Relaxed structures: Ba2Zn4Bi3P

Biaxial strain was applied to Ba2Zn4Bi3P in the (001) plane. Positive strain is tensile. Indices refer to the conventional cell of the ordered crystal (C222). The atoms and the rest of the lattice relaxed, so that the only stress is the imposed one.

Ba2Zn4Bi3P (C222), relaxed in r2SCAN (our DFT code):
{"group": "C222", "cell": {"a": 7.162, "b": 10.506, "c": 7.002}, "sites": [["Ba", "4k", 0.25, 0.25, 0.7503], ["Bi", "2a", 0, 0, 0], ["Bi", "2c", 0, 0.5, 0.5], ["Bi", "2d", 0, 0, 0.5], ["P", "2b", 0, 0.5, 0], ["Zn", "8l", 0.2188, 0.3671, 0.2154]]}

Ba2Zn4Bi3P (C222), relaxed in PBEsol (our DFT code):
{"group": "C222", "cell": {"a": 7.047, "b": 10.408, "c": 6.91}, "sites": [["Ba", "4k", 0.25, 0.25, 0.7519], ["Bi", "2a", 0, 0, 0], ["Bi", "2c", 0, 0.5, 0.5], ["Bi", "2d", 0, 0, 0.5], ["P", "2b", 0, 0.5, 0], ["Zn", "8l", 0.219, 0.3667, 0.2179]]}

Ba2Zn4Bi3P (C222), relaxed in SOGGA (VASP):
{"group": "C222", "cell": {"a": 6.999, "b": 10.371, "c": 6.872}, "sites": [["Ba", "4k", 0.25, 0.25, 0.7476], ["Bi", "2a", 0, 0, 0], ["Bi", "2b", 0, 0.5, 0], ["Bi", "2c", 0, 0.5, 0.5], ["P", "2d", 0, 0, 0.5], ["Zn", "8l", 0.2197, 0.133, 0.281]]}

Ba2Zn4Bi3P (C222), relaxed in r2SCAN+SOC (our DFT code):
{"group": "C222", "cell": {"a": 7.247, "b": 10.366, "c": 7.053}, "sites": [["Ba", "4k", 0.25, 0.25, 0.7503], ["Bi", "2a", 0, 0, 0], ["Bi", "2b", 0, 0.5, 0], ["Bi", "2c", 0, 0.5, 0.5], ["P", "2d", 0, 0, 0.5], ["Zn", "8l", 0.2155, 0.1322, 0.288]]}

Ba2Zn4Bi3P (C222), relaxed in HSE06 (our DFT code):
{"group": "C222", "cell": {"a": 7.173, "b": 10.579, "c": 7.003}, "sites": [["Ba", "4k", 0.25, 0.25, 0.7493], ["Bi", "2a", 0, 0, 0], ["Bi", "2c", 0, 0.5, 0.5], ["Bi", "2d", 0, 0, 0.5], ["P", "2b", 0, 0.5, 0], ["Zn", "8l", 0.2185, 0.3679, 0.2158]]}

Ba2Zn4Bi3P (C222), -1.5% biaxial strain in the (001) plane, relaxed in r2SCAN (our DFT code):
{"group": "C222", "cell": {"a": 7.054, "b": 10.349, "c": 7.054}, "sites": [["Ba", "4k", 0.25, 0.25, 0.7536], ["Bi", "2a", 0, 0, 0], ["Bi", "2c", 0, 0.5, 0.5], ["Bi", "2d", 0, 0, 0.5], ["P", "2b", 0, 0.5, 0], ["Zn", "8l", 0.2192, 0.3673, 0.2168]]}

Ba2Zn4Bi3P (C222), -1.5% biaxial strain in the (001) plane, relaxed in PBEsol (our DFT code):
{"group": "C222", "cell": {"a": 6.941, "b": 10.251, "c": 6.965}, "sites": [["Ba", "4k", 0.25, 0.25, 0.7551], ["Bi", "2a", 0, 0, 0], ["Bi", "2c", 0, 0.5, 0.5], ["Bi", "2d", 0, 0, 0.5], ["P", "2b", 0, 0.5, 0], ["Zn", "8l", 0.2194, 0.3671, 0.2191]]}

Ba2Zn4Bi3P (C222), -1.5% biaxial strain in the (001) plane, relaxed in SOGGA (VASP):
{"group": "C222", "cell": {"a": 6.895, "b": 10.214, "c": 6.927}, "sites": [["Ba", "4k", 0.25, 0.25, 0.7554], ["Bi", "2a", 0, 0, 0], ["Bi", "2c", 0, 0.5, 0.5], ["Bi", "2d", 0, 0, 0.5], ["P", "2b", 0, 0.5, 0], ["Zn", "8l", 0.2199, 0.3674, 0.22]]}

Ba2Zn4Bi3P (C222), -1.5% biaxial strain in the (001) plane, relaxed in r2SCAN+SOC (our DFT code):
{"group": "C222", "cell": {"a": 7.139, "b": 10.21, "c": 7.137}, "sites": [["Ba", "4k", 0.25, 0.25, 0.7464], ["Bi", "2a", 0, 0, 0], ["Bi", "2b", 0, 0.5, 0], ["Bi", "2c", 0, 0.5, 0.5], ["P", "2d", 0, 0, 0.5], ["Zn", "8l", 0.2157, 0.1316, 0.2866]]}

Ba2Zn4Bi3P (C222), -1.5% biaxial strain in the (001) plane, relaxed in HSE06 (our DFT code):
{"group": "C222", "cell": {"a": 7.065, "b": 10.419, "c": 7.051}, "sites": [["Ba", "4k", 0.25, 0.25, 0.7472], ["Bi", "2a", 0, 0, 0], ["Bi", "2b", 0, 0.5, 0], ["Bi", "2c", 0, 0.5, 0.5], ["P", "2d", 0, 0, 0.5], ["Zn", "8l", 0.2189, 0.132, 0.2825]]}

Ba2Zn4Bi3P (C222), +1.5% biaxial strain in the (001) plane, relaxed in r2SCAN (our DFT code):
{"group": "C222", "cell": {"a": 7.269, "b": 10.664, "c": 6.934}, "sites": [["Ba", "4k", 0.25, 0.25, 0.7535], ["Bi", "2a", 0, 0, 0], ["Bi", "2b", 0, 0.5, 0], ["Bi", "2c", 0, 0.5, 0.5], ["P", "2d", 0, 0, 0.5], ["Zn", "8l", 0.2193, 0.1334, 0.2861]]}

Ba2Zn4Bi3P (C222), +1.5% biaxial strain in the (001) plane, relaxed in PBEsol (our DFT code):
{"group": "C222", "cell": {"a": 7.152, "b": 10.564, "c": 6.844}, "sites": [["Ba", "4k", 0.25, 0.25, 0.7517], ["Bi", "2a", 0, 0, 0], ["Bi", "2b", 0, 0.5, 0], ["Bi", "2c", 0, 0.5, 0.5], ["P", "2d", 0, 0, 0.5], ["Zn", "8l", 0.2194, 0.1337, 0.2834]]}

Ba2Zn4Bi3P (C222), +1.5% biaxial strain in the (001) plane, relaxed in SOGGA (VASP):
{"group": "C222", "cell": {"a": 7.105, "b": 10.525, "c": 6.807}, "sites": [["Ba", "4k", 0.25, 0.25, 0.7512], ["Bi", "2a", 0, 0, 0], ["Bi", "2b", 0, 0.5, 0], ["Bi", "2c", 0, 0.5, 0.5], ["P", "2d", 0, 0, 0.5], ["Zn", "8l", 0.22, 0.1335, 0.2822]]}

Ba2Zn4Bi3P (C222), +1.5% biaxial strain in the (001) plane, relaxed in r2SCAN+SOC (our DFT code):
{"group": "C222", "cell": {"a": 7.356, "b": 10.521, "c": 6.978}, "sites": [["Ba", "4k", 0.25, 0.25, 0.7456], ["Bi", "2a", 0, 0, 0], ["Bi", "2c", 0, 0.5, 0.5], ["Bi", "2d", 0, 0, 0.5], ["P", "2b", 0, 0.5, 0], ["Zn", "8l", 0.2156, 0.3673, 0.2106]]}

Ba2Zn4Bi3P (C222), +1.5% biaxial strain in the (001) plane, relaxed in HSE06 (our DFT code):
{"group": "C222", "cell": {"a": 7.28, "b": 10.736, "c": 6.938}, "sites": [["Ba", "4k", 0.25, 0.25, 0.7454], ["Bi", "2a", 0, 0, 0], ["Bi", "2c", 0, 0.5, 0.5], ["Bi", "2d", 0, 0, 0.5], ["P", "2b", 0, 0.5, 0], ["Zn", "8l", 0.2192, 0.3675, 0.2142]]}

Ba2Zn4Bi3P (C222), +3% biaxial strain in the (001) plane, relaxed in r2SCAN (our DFT code):
{"group": "C222", "cell": {"a": 7.377, "b": 10.822, "c": 6.83}, "sites": [["Ba", "4k", 0.25, 0.25, 0.7572], ["Bi", "2a", 0, 0, 0], ["Bi", "2b", 0, 0.5, 0], ["Bi", "2c", 0, 0.5, 0.5], ["P", "2d", 0, 0, 0.5], ["Zn", "8l", 0.2221, 0.1342, 0.2867]]}

Ba2Zn4Bi3P (C222), +3% biaxial strain in the (001) plane, relaxed in PBEsol (our DFT code):
{"group": "C222", "cell": {"a": 7.258, "b": 10.72, "c": 6.744}, "sites": [["Ba", "4k", 0.25, 0.25, 0.7555], ["Bi", "2a", 0, 0, 0], ["Bi", "2b", 0, 0.5, 0], ["Bi", "2c", 0, 0.5, 0.5], ["P", "2d", 0, 0, 0.5], ["Zn", "8l", 0.2218, 0.1345, 0.2842]]}

Ba2Zn4Bi3P (C222), +3% biaxial strain in the (001) plane, relaxed in SOGGA (VASP):
{"group": "C222", "cell": {"a": 7.21, "b": 10.68, "c": 6.707}, "sites": [["Ba", "4k", 0.25, 0.25, 0.745], ["Bi", "2a", 0, 0, 0], ["Bi", "2c", 0, 0.5, 0.5], ["Bi", "2d", 0, 0, 0.5], ["P", "2b", 0, 0.5, 0], ["Zn", "8l", 0.2223, 0.3657, 0.2169]]}

Ba2Zn4Bi3P (C222), +3% biaxial strain in the (001) plane, relaxed in r2SCAN+SOC (our DFT code):
{"group": "C222", "cell": {"a": 7.465, "b": 10.676, "c": 6.889}, "sites": [["Ba", "4k", 0.25, 0.25, 0.7585], ["Bi", "2a", 0, 0, 0], ["Bi", "2b", 0, 0.5, 0], ["Bi", "2c", 0, 0.5, 0.5], ["P", "2d", 0, 0, 0.5], ["Zn", "8l", 0.2171, 0.1333, 0.2905]]}

Ba2Zn4Bi3P (C222), +3% biaxial strain in the (001) plane, relaxed in HSE06 (our DFT code):
{"group": "C222", "cell": {"a": 7.387, "b": 10.895, "c": 6.817}, "sites": [["Ba", "4k", 0.25, 0.25, 0.7585], ["Bi", "2a", 0, 0, 0], ["Bi", "2b", 0, 0.5, 0], ["Bi", "2c", 0, 0.5, 0.5], ["P", "2d", 0, 0, 0.5], ["Zn", "8l", 0.2229, 0.1335, 0.2865]]}

Ba2Zn4Bi3P (C222), +3% biaxial strain in the (001) plane, other dimensions held, relaxed in r2SCAN (our DFT code):
{"group": "C222", "cell": {"a": 7.377, "b": 10.822, "c": 7.002}, "sites": [["Ba", "4k", 0.25, 0.25, 0.7552], ["Bi", "2a", 0, 0, 0], ["Bi", "2b", 0, 0.5, 0], ["Bi", "2c", 0, 0.5, 0.5], ["P", "2d", 0, 0, 0.5], ["Zn", "8l", 0.2188, 0.1333, 0.2888]]}

Ba2Zn4Bi3P (C222), +3% biaxial strain in the (001) plane, other dimensions held, relaxed in PBEsol (our DFT code):
{"group": "C222", "cell": {"a": 7.258, "b": 10.72, "c": 6.909}, "sites": [["Ba", "4k", 0.25, 0.25, 0.753], ["Bi", "2a", 0, 0, 0], ["Bi", "2b", 0, 0.5, 0], ["Bi", "2c", 0, 0.5, 0.5], ["P", "2d", 0, 0, 0.5], ["Zn", "8l", 0.219, 0.1337, 0.2855]]}

Ba2Zn4Bi3P (C222), +3% biaxial strain in the (001) plane, other dimensions held, relaxed in SOGGA (VASP):
{"group": "C222", "cell": {"a": 7.21, "b": 10.68, "c": 6.872}, "sites": [["Ba", "4k", 0.25, 0.25, 0.7478], ["Bi", "2a", 0, 0, 0], ["Bi", "2c", 0, 0.5, 0.5], ["Bi", "2d", 0, 0, 0.5], ["P", "2b", 0, 0.5, 0], ["Zn", "8l", 0.2194, 0.3666, 0.2158]]}

Ba2Zn4Bi3P (C222), +3% biaxial strain in the (001) plane, other dimensions held, relaxed in r2SCAN+SOC (our DFT code):
{"group": "C222", "cell": {"a": 7.465, "b": 10.676, "c": 7.053}, "sites": [["Ba", "4k", 0.25, 0.25, 0.7564], ["Bi", "2a", 0, 0, 0], ["Bi", "2b", 0, 0.5, 0], ["Bi", "2c", 0, 0.5, 0.5], ["P", "2d", 0, 0, 0.5], ["Zn", "8l", 0.2145, 0.1327, 0.2929]]}

Ba2Zn4Bi3P (C222), +3% biaxial strain in the (001) plane, other dimensions held, relaxed in HSE06 (our DFT code):
{"group": "C222", "cell": {"a": 7.387, "b": 10.895, "c": 7.003}, "sites": [["Ba", "4k", 0.25, 0.25, 0.7565], ["Bi", "2a", 0, 0, 0], ["Bi", "2b", 0, 0.5, 0], ["Bi", "2c", 0, 0.5, 0.5], ["P", "2d", 0, 0, 0.5], ["Zn", "8l", 0.2187, 0.1323, 0.2884]]}
